Ba4Y2ScGaSe10 (Cm)

This crystal was derived from Ba2YInSe5 (Cmc21) by replacing 50% of the In by Sc in an ordered pattern, then replacing In by Ga.

The geometry is from r2SCAN (VASP, 520 eV cutoff) under symmetry constraints. Single-point runs followed with the hybrid HSE06 (VASP). Values from PBEsol (GPAW) follow a separate relaxation.

Computing times, on virtual CPUs of a shared Intel Xeon server
Method | k-points | One run
r2SCAN (VASP) | 5×5×2 | not given
PBEsol (GPAW) | 5×5×2 | 7.3 min on 8 CPUs
HSE06 (VASP) | 3×3×1 | not given
One run is the wall time to compute the 18-atom cell from scratch, at fixed geometry with those k-points, plus any analysis of its bands, orbitals and charges, which differs between methods.

The crystal is monoclinic, Cm (No. 8), with a = 18.309 Å, b = 4.279 Å, c = 13.624 Å, β = 91.9°. Its sites are Se 2a (0.3552, 0, 0.5036), 2a (0.6319, 0, 0.9970), 2a (0.2874, 0, 0.1602), 2a (0.7074, 0, 0.6552), 2a (0.3217, 0, 0.8816), 2a (0.6834, 0, 0.3715), 2a (0.5059, 0, 0.7675), 2a (0.4930, 0, 0.2730), 2a (0.0444, 0, 0.5243), 2a (0.9503, 0, 0.0482); Y 2a (0.2067, 0, 0.5179), 2a (0.7902, 0, 0.0217); Sc 2a (0.4667, 0, 0.9442); Ga 2a (0.5559, 0, 0.4256); Ba 2a (0.1377, 0, 0.8083), 2a (0.8660, 0, 0.3232), 2a (0.1114, 0, 0.1814), 2a (0.8848, 0, 0.6817).

Method | Band gap (eV) | Formation energy (eV/atom) | Volume per atom (Å³) | Harmonic-mean hole mass (m_e)
r2SCAN | 1.47 | −2.074 | 29.63 | 0.51
HSE06 | 2.01 | n/a | n/a | n/a
PBEsol | 1.03 | −1.786 | 28.30 | 0.44

In r2SCAN the gap is direct; the valence edge is mainly Se p; the conduction edge is mainly Ga s and Se p.

At 0 K, the machine-learned potential PET-OMat-S finds no imaginary vibration in a supercell of 72 atoms.